Crystal record: MnNbSn2 (P21)

This crystal was derived from MnNbSi2 (P21; itself made from CrSi by substitution) by replacing Si by Sn.

PBEsol: plane-wave DFT, gave the structure
PET-OMat-S: machine-learned potential, relaxed for itself
r2SCAN: meta-GGA DFT, at the PBEsol geometry

Computing times, on virtual CPUs of a shared Intel Xeon (Granite Rapids) server
Method | k-points | One run
PBEsol | 7×7×7 | 2.1 min on 6 CPUs
r2SCAN | 7×7×7 | 2.1 min on 6 CPUs
PET-OMat-S | n/a | under 1 s on 1 CPU
One run is the wall time to compute the 8-atom cell from scratch, at fixed geometry with those k-points, plus any analysis of its bands, orbitals and charges, which differs between methods.

The density of states is a broadened average over interpolated bands, and can be 20% or more from the value at the Fermi level itself. The formation energy's elemental references include antiferromagnetic fcc Mn. Bulk MnNbSn2 was computed with parallel spins. At its relaxed geometry under PBEsol, the lower of two antiparallel starts ends within 15 meV per magnetic atom, so the true order is left open.

data_MnNbSn2
_symmetry_space_group_name_H-M 'P21'
_symmetry_Int_Tables_number 4
_cell_length_a 5.325
_cell_length_b 5.257
_cell_length_c 5.331
_cell_angle_alpha 90
_cell_angle_beta 91.49
_cell_angle_gamma 90
loop_
_atom_site_label
_atom_site_fract_x
_atom_site_fract_y
_atom_site_fract_z
Sn1 0.3287 0.8444 0.0803
Sn2 0.1416 0.1553 0.6081
Mn1 0.1615 0.3606 0.122
Nb1 0.622 0.1398 0.4058

Formation energy (eV/atom): PBEsol gives 0.019, PET-OMat-S gives 0.063
Spin moment per atom (μB): PBEsol gives 0.67, r2SCAN gives 0.81
Volume per atom (Å³): PBEsol gives 18.65, PET-OMat-S gives 19.58
Bulk modulus (GPa): PET-OMat-S gives 85
Density of states at E_F (states/eV per atom): PBEsol gives 0.70, r2SCAN gives 0.59

It has no band gap in PBEsol, and the states at the Fermi level are mainly Mn d and Nb d.

At 0 K, PET-OMat-S finds no imaginary vibration in a supercell of 64 atoms.